Relaxed structures: ZnCdPbO3

In ZnCdPbO3, every Pb atom was replaced by Cu or Ge. Each began in the structure of ZnCdPbO3, and the atoms and the lattice relaxed within its symmetry.

ZnCdCuO3 (P4mm), spin-polarized, unstable to distortion according to a learned potential, relaxed in r2SCAN+rVV10 (VASP):
{"group": "P4mm", "cell": {"a": 3.927, "c": 9.723}, "sites": [["Cd", "1a", 0, 0, 0.4229], ["Cd", "1b", 0.5, 0.5, 0.9166], ["Cu", "1a", 0, 0, 0.6955], ["Cu", "1b", 0.5, 0.5, 0.2913], ["O", "2c", 0, 0.5, 0.0139], ["O", "2c", 0, 0.5, 0.3203], ["O", "2c", 0, 0.5, 0.6662], ["Zn", "1a", 0, 0, 0.0588], ["Zn", "1b", 0.5, 0.5, 0.6139]]}

ZnCdCuO3 (P4mm), spin-polarized, unstable to distortion according to a learned potential, relaxed in rev-vdW-DF2 (VASP):
{"group": "P4mm", "cell": {"a": 3.963, "c": 9.986}, "sites": [["Cd", "1a", 0, 0, 0.4219], ["Cd", "1b", 0.5, 0.5, 0.9184], ["Cu", "1a", 0, 0, 0.6917], ["Cu", "1b", 0.5, 0.5, 0.2939], ["O", "2c", 0, 0.5, 0.0127], ["O", "2c", 0, 0.5, 0.3222], ["O", "2c", 0, 0.5, 0.6658], ["Zn", "1a", 0, 0, 0.0562], ["Zn", "1b", 0.5, 0.5, 0.6164]]}
